Relaxed structures: AuCu2Al

The crystal structure of AuCu2Al was changed from P4/mmm to P21/m or F-43m. The composition was held, and the atoms and the lattice relaxed within each structure's symmetry.

AuCu2Al (P21/m), relaxed in PBEsol (VASP):
{"group": "P2_1/m", "cell": {"a": 5.285, "b": 3.854, "c": 5.379, "beta": 95.45}, "sites": [["Al", "2e", 0.1443, 0.75, 0.8434], ["Au", "2e", 0.3412, 0.25, 0.1226], ["Cu", "2e", 0.1196, 0.75, 0.3815], ["Cu", "2e", 0.3743, 0.25, 0.6146]]}

AuCu2Al (F-43m), unstable to distortion according to a learned potential, relaxed in r2SCAN (VASP):
{"group": "F-43m", "cell": {"a": 6.031}, "sites": [["Al", "4d", 0.25, 0.25, 0.75], ["Au", "4b", 0, 0, 0.5], ["Cu", "4a", 0, 0, 0], ["Cu", "4c", 0.25, 0.25, 0.25]]}
